Relaxed structures: U2SbN2

Films of U2SbN2 with (100) faces were cut to different thicknesses. Each has the bulk's composition, and bare surfaces. The in-plane lattice was held at the bulk's, and all atoms relaxed.

U2SbN2 (I4/mmm), spin-polarized, relaxed in PBEsol+D3(BJ)-ATM:
{"group": "I4/mmm", "cell": {"a": 3.789, "c": 11.91}, "sites": [["N", "4d", 0, 0.5, 0.25], ["Sb", "2a", 0, 0, 0], ["U", "4e", 0, 0, 0.3463]]}

The (100) surface of U2SbN2 (I4/mmm), 3.8 Å film, spin-polarized, relaxed in PBEsol:
10
Lattice="12.1007 0 0 0 3.8185 0 0 0 14.9091" pbc="T T F"
Sb 6.05 1.909 5.779
N 2.44 0 6.762
N 9.661 0 6.762
U 1.614 1.909 7.355
U 10.486 1.909 7.355
U 4.436 0 7.554
U 7.665 0 7.554
N 3.61 1.909 8.147
N 8.49 1.909 8.147
Sb 0 0 9.13

The (100) surface of U2SbN2 (I4/mmm), 3.8 Å film, spin-polarized, relaxed in PBEsol+D3(BJ)-ATM:
10
Lattice="11.9099 0 0 0 3.7893 0 0 0 14.9091" pbc="T T F"
Sb 5.955 1.895 5.731
N 2.4 0 6.755
N 9.51 0 6.755
U 1.562 1.895 7.351
U 10.348 1.895 7.351
U 4.393 0 7.558
U 7.517 0 7.558
N 3.555 1.895 8.154
N 8.355 1.895 8.154
Sb 0 0 9.178

The (100) surface of U2SbN2 (I4/mmm), 5.7 Å film, spin-polarized, relaxed in PBEsol:
15
Lattice="12.1007 0 0 0 3.8185 0 0 0 16.8182" pbc="T T F"
N 2.692 0 6.502
N 9.408 0 6.502
U 1.718 1.909 6.569
U 10.383 1.909 6.569
Sb 6.05 1.909 7.006
Sb 0 0 8.409
U 3.943 0 8.409
U 8.158 0 8.409
N 2.833 1.909 8.409
N 9.268 1.909 8.409
Sb 6.05 1.909 9.813
U 1.718 1.909 10.25
U 10.383 1.909 10.25
N 2.692 0 10.316
N 9.408 0 10.316

The (100) surface of U2SbN2 (I4/mmm), 5.7 Å film, spin-polarized, relaxed in PBEsol+D3(BJ)-ATM:
15
Lattice="11.9099 0 0 0 3.7893 0 0 0 16.8182" pbc="T T F"
N 2.625 0 6.491
N 9.285 0 6.491
U 1.625 1.895 6.554
U 10.285 1.895 6.554
Sb 5.955 1.895 7.008
Sb 0 0 8.409
U 3.851 0 8.409
U 8.059 0 8.409
N 2.741 1.895 8.409
N 9.169 1.895 8.409
Sb 5.955 1.895 9.811
N 2.625 0 10.327
N 9.285 0 10.327
U 1.625 1.895 10.264
U 10.285 1.895 10.264

The (100) surface of U2SbN2 (I4/mmm), 7.6 Å film, spin-polarized, relaxed in PBEsol:
20
Lattice="12.1007 0 0 0 3.8185 0 0 0 18.7273" pbc="T T F"
N 2.319 0 6.617
N 9.782 0 6.617
Sb 6.05 1.909 6.809
U 1.272 1.909 6.897
U 10.828 1.909 6.897
U 3.89 0 8.138
U 8.21 0 8.138
N 2.857 1.909 8.401
N 9.243 1.909 8.401
Sb 0 0 9.007
Sb 6.05 1.909 9.72
N 3.193 0 10.326
N 8.908 0 10.326
U 2.16 1.909 10.589
U 9.941 1.909 10.589
U 4.778 0 11.83
U 7.323 0 11.83
Sb 0 0 11.918
N 3.731 1.909 12.11
N 8.369 1.909 12.11

The (100) surface of U2SbN2 (I4/mmm), 7.6 Å film, spin-polarized, relaxed in PBEsol+D3(BJ)-ATM:
20
Lattice="11.9099 0 0 0 3.7893 0 0 0 18.7273" pbc="T T F"
N 2.323 0 6.6
N 9.587 0 6.6
Sb 5.955 1.895 6.799
U 1.267 1.895 6.865
U 10.642 1.895 6.865
U 3.859 0 8.153
U 8.051 0 8.153
N 2.815 1.895 8.403
N 9.095 1.895 8.403
Sb 0 0 8.982
Sb 5.955 1.895 9.746
N 3.14 0 10.325
N 8.77 0 10.325
U 2.096 1.895 10.574
U 9.814 1.895 10.574
Sb 0 0 11.928
U 4.687 0 11.862
U 7.222 0 11.862
N 3.632 1.895 12.127
N 8.278 1.895 12.127
